Crystal record: Zr2SnS4Te2 (Cm)

This crystal was modelled from Hf3S4Te2 (C2/m; itself made from HfS2 by substitution) by replacing Hf by Ti, then replacing 33.3% of the Ti by Sn in an ordered pattern, then replacing Ti by Zr.

We optimised the atoms and lattice with plane-wave r2SCAN+rVV10 in our DFT code, keeping the symmetry. For comparison we relaxed it with rVV10 (our DFT code).

Computing times, on virtual CPUs of a shared AMD EPYC server
Method | k-points | One run
r2SCAN+rVV10 (our DFT code) | 8×8×4 | 90 s on 2 CPUs
r2SCAN+rVV10 (VASP) | 8×8×4 | not given
rVV10 (our DFT code) | 8×8×4 | 2.1 min on 1 CPU
r2SCAN (our DFT code) | 8×8×4 | 99 s on 1 CPU
MS-PBEl (VASP) | 8×8×4 | not given
HSE06 (our DFT code) | 8×8×4 | 90 s on 8 CPUs
One run is the wall time to compute the 9-atom cell from scratch, at fixed geometry with those k-points, plus any analysis of its bands, orbitals and charges, which differs between methods.

The formation energy's elemental references include the S8 molecule. The density of states is a broadened average over interpolated bands, and can be 20% or more from the value at the Fermi level itself.

The crystal is monoclinic (Cm). Its primitive cell in POSCAR format:
Zr2SnS4Te2
1.0
0 -3.7096 0
-7.6695 1.8548 0.0103
2.7815 0 -8.6351
S Te Sn Zr
4 2 1 2
Direct
0.4518 0.9036 0.7007
0.2095 0.4189 0.6347
0.7961 0.5922 0.3705
0.5496 0.0992 0.3004
0.1418 0.2836 0.0007
0.8545 0.7091 0.001
0.1709 0.3417 0.3357
0.8306 0.6613 0.6608
0.4953 0.9905 0.9955

Property | r2SCAN+rVV10 | rVV10
Formation energy (eV/atom) | −1.131 | −0.979
Volume per atom (Å³) | 27.29 | 27.64
Density of states at E_F (states/eV per atom) | 0.20 | 0.26

It has no band gap in r2SCAN+rVV10. It has none in HSE06 either.